Crystal record: Cu4Al3 (R-3m)

The starting structure is that of Cu (Fm-3m), with 3/7 of the Cu replaced by Al in one ordered arrangement.

Method
The DFT code relaxed the cell in PBEsol, with the DFT code's soft PAW datasets, plane waves to 420 eV, Gaussian smearing of 0.1 eV. A copy was also relaxed with the machine-learned potential MACE-MPA-0.

Computing times, on virtual CPUs of a shared Intel Xeon (Granite Rapids) server
Method | k-points | One run
PBEsol | 16×16×16 | 79 s on 4 CPUs
r2SCAN | 16×16×16 | 2.7 min on 2 CPUs
MACE-MPA-0 | n/a | under 1 s on 1 CPU
One run is the wall time to compute the 7-atom cell from scratch, at fixed geometry with those k-points, plus any analysis of its bands, orbitals and charges, which differs between methods.

The density of states is a broadened average over interpolated bands, and can be 20% or more from the value at the Fermi level itself.

Properties
Property | PBEsol | MACE-MPA-0
Formation energy (eV/atom) | 0.008 | −0.009
Volume per atom (Å³) | 13.24 | 13.76
Bulk modulus (GPa) | n/a | 104
Density of states at E_F (states/eV per atom) | 0.31 | n/a
Highest phonon at Γ (cm⁻¹) | 307 | 289

It has no band gap in PBEsol.

Stability
At 0 K, PBEsol finds no imaginary vibration at the zone centre.

Structure
The crystal is trigonal, R-3m (No. 166, hexagonal axes), with a = 2.676 Å, c = 44.812 Å. Its sites are Al 6c (0, 0, 0.2787), 3a (0, 0, 0); Cu 6c (0, 0, 0.4337), 6c (0, 0, 0.1448).